Tetragonal Hf2ZrNi4P4 from first principles

This crystal was derived from Hf2ZrNi4Sb4 (I-42m) by replacing Sb by P.

The geometry is from r2SCAN (500 eV cutoff) under symmetry constraints. Single-point runs followed with the hybrid HSE06. Values from PBEsol and the machine-learned potential MACE-MPA-0 follow a separate relaxation.

Computing times, on virtual CPUs of a shared AMD EPYC server
Method | k-points | One run
r2SCAN | 7×7×7 | 2.2 min on 1 CPU
PBEsol | 7×7×7 | 72 s on 1 CPU
r2SCAN (second run) | 7×7×7 | 68 s on 1 CPU
HISS | 7×7×7 | 92 s on 12 CPUs
HSE06 | 7×7×7 | 90 s on 12 CPUs
MACE-MPA-0 | n/a | under 1 s on 1 CPU
PBEsol+DMFT (w2dynamics) | 6×6×6 | not given
One run is the wall time to compute the 11-atom cell from scratch, at fixed geometry with those k-points, plus any analysis of its bands, orbitals and charges, which differs between methods. DMFT's k-points and times are for primitive cells, which can have fewer atoms, and one run covers its bands and all the iterations of its loop.

An atom moved by 0.9 Å as the cell relaxed, so its bonds may not be those that it was built with. The properties listed below are for a state with no moment on Ni. The formation energy's elemental references include orthorhombic P. HSE06 tends to make a metal's bands too wide and its moments too large, so a GGA is often nearer to measurement. The density of states is a broadened average over interpolated bands, and can be 20% or more from the value at the Fermi level itself.

Method | Formation energy (eV/atom) | Volume per atom (Å³) | Density of states within 0.4 eV of E_F (states/eV per atom) | Highest phonon at Γ (cm⁻¹)
r2SCAN | −0.950 | 14.77 | 0.42 | n/a
HSE06 | n/a | n/a | 0.21 | n/a
PBEsol | −0.944 | 14.49 | 0.48 | 409
MACE-MPA-0 | −0.898 | 14.73 | n/a | 366

It has no band gap in r2SCAN, and the states at the Fermi level are mainly Ni d and Hf d. It has none in HISS or HSE06 either. Dynamical mean-field theory (PBEsol+DMFT in w2dynamics; U = 8.5 eV and J = 0.93 eV on Ni d; a static U of 2 eV on P p) describes the paramagnet at 600 K. Such results depend on U and J, and some true Mott insulators stay metals. The paramagnet is a Fermi liquid. It has a mass enhancement of 1.2 and no large unscreened d moment.

At 0 K, PBEsol finds no imaginary vibration at the zone centre, though MACE-MPA-0 finds it unstable against strain.

The crystal is tetragonal, I-42m (No. 121), with a = 5.456 Å, c = 10.919 Å. Its sites are Ni 8i (0.165, 0.165, 0.4139); Zr 2a (0, 0, 0); P 4c (0, 1/2, 0), 4e (0, 0, 0.2475); Hf 4d (0, 1/2, 1/4).